Relaxed structures: In4As3Sb

In In4As3Sb, one As atom in 12 (site 2 of 2) was replaced by S, Sn or Te. All runs used one cell of 32 atoms, in which the atoms and the lattice relaxed.

In4As3Sb (P-4m2), relaxed in PBEsol:
{"group": "P-4m2", "cell": {"a": 4.422, "c": 12.205}, "sites": [["As", "1b", 0.5, 0.5, 0], ["As", "2e", 0, 0, 0.2407], ["In", "2g", 0, 0.5, 0.3613], ["In", "2g", 0, 0.5, 0.8798], ["Sb", "1c", 0.5, 0.5, 0.5]]}

In4As3Sb (P-4m2), relaxed in r2SCAN+D3(BJ):
{"group": "P-4m2", "cell": {"a": 4.407, "c": 12.254}, "sites": [["As", "1b", 0.5, 0.5, 0], ["As", "2e", 0, 0, 0.2406], ["In", "2g", 0, 0.5, 0.3612], ["In", "2g", 0, 0.5, 0.8799], ["Sb", "1c", 0.5, 0.5, 0.5]]}

S substituting for As (site 2 of 2) in In4As3Sb (P-4m2), 1 in 12, relaxed in r2SCAN:
{"group": "I-4m2", "cell": {"a": 8.89, "c": 24.517}, "sites": [["As", "2b", 0, 0, 0.5], ["As", "4f", 0, 0.5, 0.5015], ["As", "16j", 0.2473, 0.2491, 0.8802], ["In", "8i", 0, 0.2478, 0.8182], ["In", "8i", 0, 0.2486, 0.5603], ["In", "8i", 0, 0.253, 0.3206], ["In", "8i", 0, 0.2534, 0.0604], ["S", "2a", 0, 0, 0], ["Sb", "2c", 0, 0.5, 0.25], ["Sb", "2d", 0, 0.5, 0.75], ["Sb", "4e", 0, 0, 0.2524]]}

S substituting for As (site 2 of 2) in In4As3Sb (P-4m2), 1 in 12, relaxed in PBEsol:
{"group": "I-4m2", "cell": {"a": 8.87, "c": 24.299}, "sites": [["As", "2b", 0, 0, 0.5], ["As", "4f", 0, 0.5, 0.5016], ["As", "16j", 0.247, 0.249, 0.8801], ["In", "8i", 0, 0.2474, 0.8179], ["In", "8i", 0, 0.2486, 0.5604], ["In", "8i", 0, 0.2527, 0.0602], ["In", "8i", 0, 0.2536, 0.3208], ["S", "2a", 0, 0, 0], ["Sb", "2c", 0, 0.5, 0.25], ["Sb", "2d", 0, 0.5, 0.75], ["Sb", "4e", 0, 0, 0.2528]]}

S substituting for As (site 2 of 2) in In4As3Sb (P-4m2), 1 in 12, relaxed in r2SCAN+D3(BJ):
{"group": "I-4m2", "cell": {"a": 8.849, "c": 24.372}, "sites": [["As", "2b", 0, 0, 0.5], ["As", "4f", 0, 0.5, 0.5016], ["As", "16j", 0.2471, 0.249, 0.8802], ["In", "8i", 0, 0.2476, 0.8181], ["In", "8i", 0, 0.2485, 0.5604], ["In", "8i", 0, 0.2532, 0.0603], ["In", "8i", 0, 0.2532, 0.3208], ["S", "2a", 0, 0, 0], ["Sb", "2c", 0, 0.5, 0.25], ["Sb", "2d", 0, 0.5, 0.75], ["Sb", "4e", 0, 0, 0.2526]]}

Sn substituting for As (site 2 of 2) in In4As3Sb (P-4m2), 1 in 12, spin-polarized, relaxed in r2SCAN:
{"group": "I-4m2", "cell": {"a": 8.876, "c": 24.893}, "sites": [["As", "2b", 0, 0, 0.5], ["As", "4f", 0, 0.5, 0.0001], ["As", "16j", 0.2458, 0.2467, 0.3782], ["In", "8i", 0, 0.2453, 0.3168], ["In", "8i", 0, 0.2493, 0.5599], ["In", "8i", 0, 0.2531, 0.8206], ["In", "8i", 0, 0.2574, 0.0636], ["Sb", "2c", 0, 0.5, 0.25], ["Sb", "2d", 0, 0.5, 0.75], ["Sb", "4e", 0, 0, 0.2464], ["Sn", "2a", 0, 0, 0]]}

Sn substituting for As (site 2 of 2) in In4As3Sb (P-4m2), 1 in 12, spin-polarized, relaxed in PBEsol:
{"group": "I-4m2", "cell": {"a": 8.85, "c": 24.697}, "sites": [["As", "2b", 0, 0, 0.5], ["As", "4f", 0, 0.5, 0], ["As", "16j", 0.2458, 0.2469, 0.3783], ["In", "8i", 0, 0.2451, 0.3168], ["In", "8i", 0, 0.2493, 0.5599], ["In", "8i", 0, 0.2532, 0.8207], ["In", "8i", 0, 0.2575, 0.0635], ["Sb", "2c", 0, 0.5, 0.25], ["Sb", "2d", 0, 0.5, 0.75], ["Sb", "4e", 0, 0, 0.2462], ["Sn", "2a", 0, 0, 0]]}

Sn substituting for As (site 2 of 2) in In4As3Sb (P-4m2), 1 in 12, spin-polarized, relaxed in r2SCAN+D3(BJ):
{"group": "I-4m2", "cell": {"a": 8.826, "c": 24.765}, "sites": [["As", "2b", 0, 0, 0.5], ["As", "4f", 0, 0.5, 0.0001], ["As", "16j", 0.2456, 0.2466, 0.3783], ["In", "8i", 0, 0.245, 0.3167], ["In", "8i", 0, 0.2493, 0.5598], ["In", "8i", 0, 0.2533, 0.8208], ["In", "8i", 0, 0.2572, 0.0635], ["Sb", "2c", 0, 0.5, 0.25], ["Sb", "2d", 0, 0.5, 0.75], ["Sb", "4e", 0, 0, 0.2461], ["Sn", "2a", 0, 0, 0]]}

Te substituting for As (site 2 of 2) in In4As3Sb (P-4m2), 1 in 12, relaxed in r2SCAN:
{"group": "I-4m2", "cell": {"a": 8.94, "c": 24.733}, "sites": [["As", "2b", 0, 0, 0.5], ["As", "4f", 0, 0.5, 0.5016], ["As", "16j", 0.2467, 0.2488, 0.6216], ["In", "8i", 0, 0.247, 0.5601], ["In", "8i", 0, 0.2481, 0.3177], ["In", "8i", 0, 0.2507, 0.819], ["In", "8i", 0, 0.27, 0.0659], ["Sb", "2c", 0, 0.5, 0.25], ["Sb", "2d", 0, 0.5, 0.75], ["Sb", "4e", 0, 0, 0.2488], ["Te", "2a", 0, 0, 0]]}

Te substituting for As (site 2 of 2) in In4As3Sb (P-4m2), 1 in 12, relaxed in PBEsol:
{"group": "I-4m2", "cell": {"a": 8.918, "c": 24.514}, "sites": [["As", "2b", 0, 0, 0.5], ["As", "4f", 0, 0.5, 0.5018], ["As", "16j", 0.2467, 0.249, 0.6217], ["In", "8i", 0, 0.2469, 0.5601], ["In", "8i", 0, 0.2484, 0.3178], ["In", "8i", 0, 0.2505, 0.8189], ["In", "8i", 0, 0.2695, 0.0658], ["Sb", "2c", 0, 0.5, 0.25], ["Sb", "2d", 0, 0.5, 0.75], ["Sb", "4e", 0, 0, 0.249], ["Te", "2a", 0, 0, 0]]}

Te substituting for As (site 2 of 2) in In4As3Sb (P-4m2), 1 in 12, relaxed in r2SCAN+D3(BJ):
{"group": "I-4m2", "cell": {"a": 8.898, "c": 24.589}, "sites": [["As", "2b", 0, 0, 0.5], ["As", "4f", 0, 0.5, 0.5017], ["As", "16j", 0.2467, 0.2488, 0.6216], ["In", "8i", 0, 0.2469, 0.5601], ["In", "8i", 0, 0.2481, 0.3178], ["In", "8i", 0, 0.2507, 0.8191], ["In", "8i", 0, 0.27, 0.0659], ["Sb", "2c", 0, 0.5, 0.25], ["Sb", "2d", 0, 0.5, 0.75], ["Sb", "4e", 0, 0, 0.2488], ["Te", "2a", 0, 0, 0]]}
